Relaxed structures: SnGeCSi9

The amount of Co in SnGeCSi9 was varied, by putting it in place of one Si atom (site 6 of 9) in cells of 36, 24 and 12 atoms. In each cell the atoms and the lattice relaxed.

SnGeCSi9 (Cm), relaxed in PBEsol:
{"group": "Cm", "cell": {"a": 16.627, "b": 3.763, "c": 7.628, "beta": 103.52}, "sites": [["C", "2a", 0.244, 0.5, 0.6251], ["Ge", "2a", 0.3253, 0.5, 0.8834], ["Si", "2a", 0.0005, 0.5, 0.2372], ["Si", "2a", 0.012, 0.5, 0.7592], ["Si", "2a", 0.0879, 0, 0.301], ["Si", "2a", 0.0945, 0, 0.7892], ["Si", "2a", 0.1665, 0, 0.0848], ["Si", "2a", 0.1841, 0, 0.5931], ["Si", "2a", 0.2495, 0.5, 0.1301], ["Si", "2a", 0.3078, 0.5, 0.4444], ["Si", "2a", 0.4177, 0, 0.9405], ["Sn", "2a", 0.4101, 0, 0.4619]]}

Co substituting for Si (site 6 of 9) in SnGeCSi9 (Cm), 3.7% Co, relaxed in PBEsol:
36
Lattice="1.784 3.8876 -7.3394 -8.2561 -1.9416 0.0532 -1.7364 7.544 7.2333" pbc="T T T"
Si -5.641 2.066 -5.055
Si -2.158 3.968 -4.154
Sn -0.392 5.77 -3.875
Sn -0.662 1.911 -3.819
Si -4.491 5.912 -3.037
Si -4.718 2.789 -2.915
C -3.508 4.238 -2.815
C -3.509 7.605 -2.777
Co -6.093 1.629 -1.812
Si -7.287 3.441 -1.709
Si -7.66 7.495 -1.744
Si -7.59 0.033 -1.594
Si -6.336 5.604 -1.595
Ge -2.64 3.904 -0.893
Ge -2.578 7.571 -0.869
Ge -2.703 -0.133 -0.798
Si -1.063 5.688 -0.557
Si -1.369 1.865 -0.549
Si -1.198 9.487 -0.361
Si -5.719 1.915 0.283
Si -5.641 5.682 0.601
Si -5.643 9.473 0.603
Si -4.46 0.01 0.885
Si -4.389 3.748 0.875
Si -4.342 7.564 0.923
Si -0.455 2.002 1.621
Si -8.601 3.802 1.709
Si -8.631 7.591 1.89
Si -7.269 1.906 2.073
Si -7.296 5.676 2.249
Si -3.926 3.719 3.21
Sn -2.264 5.644 3.29
Si -4.031 7.48 3.273
Si -6.241 5.469 4.39
C -5.17 6.992 4.639
Si -8.163 5.537 5.758

Co substituting for Si (site 6 of 9) in SnGeCSi9 (Cm), 5.56% Co, relaxed in PBEsol:
24
Lattice="-0.1985 7.6012 0.241 1.733 -0.2886 -7.1947 -7.9301 -1.6701 0.0021" pbc="T T T"
Si -3.847 5.643 -6.727
Si -3.841 1.863 -6.464
Si -2.511 3.763 -6.22
Si -2.634 -0.075 -5.98
Si 1.049 5.37 -5.456
Si -6.567 -0.193 -5.317
Si -5.437 5.461 -5.024
Si -5.541 1.862 -4.854
Si -2.004 3.473 -3.908
Sn -0.664 1.236 -3.756
Si -2.819 -0.542 -3.603
Sn -0.605 5.605 -3.482
Si -4.388 5.098 -2.933
Si -4.548 1.997 -2.685
C -3.401 3.522 -2.635
C -3.909 0.283 -2.277
Co -5.404 -1.138 -1.888
Si -7.153 0.183 -1.584
Si -7.036 4.721 -1.476
Si -6.443 2.422 -1.415
Ge -2.515 3.833 -0.789
Ge -2.74 0.148 -0.635
Si -1.321 5.935 -0.507
Si -1.165 1.913 -0.325

Co substituting for Si (site 6 of 9) in SnGeCSi9 (Cm), 11.1% Co, relaxed in PBEsol:
12
Lattice="0 3.5647 0 -1.9542 0 6.4801 8.6548 -1.7824 -0.1195" pbc="T T T"
Si 7.616 0 -0.098
Si 3.752 1.782 0.517
Si 1.303 0 1.902
Si -0.203 1.782 2.288
Si 4.097 1.782 2.772
Sn 5.955 0 2.933
Co -0.14 0 3.937
Si 2.14 0 4.086
C 3.064 1.782 4.306
Si -1.054 1.782 5.071
Si 0.472 0 6.119
Ge 4.057 1.782 6.07
